Tetragonal MnBeZn2O4 from first principles

This crystal was modelled from MgBeZn2O4 (I-42m) by replacing Mg by Mn.

Method
The geometry is from HSE06 (our DFT code, 420 eV cutoff) under symmetry constraints. Values from r2SCAN (our DFT code) and the machine-learned potential SevenNet-l3i5 follow a separate relaxation.

Computing times, on virtual CPUs of a shared Intel Xeon server
Method | k-points | One run
HSE06 (our DFT code) | 5×5×5 | 2.4 min on 2 CPUs
r2SCAN (our DFT code) | 8×8×8 | 2.7 min on 2 CPUs
MS0 (VASP) | 8×8×8 | not given
r2SCAN+rVV10 (our DFT code) | 8×8×8 | 96 s on 1 CPU
PBE0 (our DFT code) | 4×4×4 | 3.4 min on 1 CPU
G0W0@r2SCAN (VASP) | 4×4×4 | not given
SevenNet-l3i5 | n/a | under 1 s on 1 CPU
PBEsol+DMFT (w2dynamics) | 12×12×12 | not given
One run is the wall time to compute the 8-atom cell from scratch, at fixed geometry with those k-points, plus any analysis of its bands, orbitals and charges, which differs between methods. Semilocal runs correct the energies, forces and stresses of HSE06 (our DFT code) and PBE0 (our DFT code) for a coarse k-mesh, and a single run's time leaves them out. DMFT's k-points and times are for primitive cells, which can have fewer atoms, and one run covers its bands and all the iterations of its loop.

The formation energy's elemental references include antiferromagnetic fcc Mn. Bulk MnBeZn2O4 was computed with parallel spins. At its relaxed geometry under PBEsol, the lower of two antiparallel starts ends within 15 meV per magnetic atom, so the true order is left open.

Properties
Band gap (eV): HSE06 gives 2.18, r2SCAN gives 0.69
Formation energy (eV/atom): HSE06 gives −1.908, r2SCAN gives −1.989
Spin moment per atom (μB): HSE06 gives 0.62, r2SCAN gives 0.62
Volume per atom (Å³): HSE06 gives 10.66, r2SCAN gives 10.58, SevenNet-l3i5 gives 11.08
Bulk modulus (GPa): SevenNet-l3i5 gives 134

PBE0 typically makes a semiconductor's gap 0.5 eV too wide. The hybrid PBE0 in our DFT code disagrees on the band gap, giving 2.90 eV. Local-orbital PBEsol in the program GPAW disagrees on the band gap, giving 0.00 eV. Dynamical mean-field theory (PBEsol+DMFT in w2dynamics; U = 6.8 eV and J = 0.76 eV on Mn d; a static U of 8 eV on O p) describes the paramagnet at 600 K. Such results depend on U and J, and a gap is typically 0.6 eV off. The paramagnet is an insulator, whose gap is set by a wide band with few states. It has a gap of about 2.8 eV and unscreened d moments of up to 4.8 μB.

Stability
At 0 K, HSE06 finds no imaginary vibration at the zone centre.

Structure
data_MnBeZn2O4
_symmetry_space_group_name_H-M 'I-42m'
_symmetry_Int_Tables_number 121
_cell_length_a 4.484
_cell_length_b 4.484
_cell_length_c 8.488
_cell_angle_alpha 90
_cell_angle_beta 90
_cell_angle_gamma 90
loop_
_atom_site_label
_atom_site_fract_x
_atom_site_fract_y
_atom_site_fract_z
Be1 0 0 0.5
O1 0.2863 0.2863 0.114
Mn1 0 0 0
Zn1 0 0.5 0.25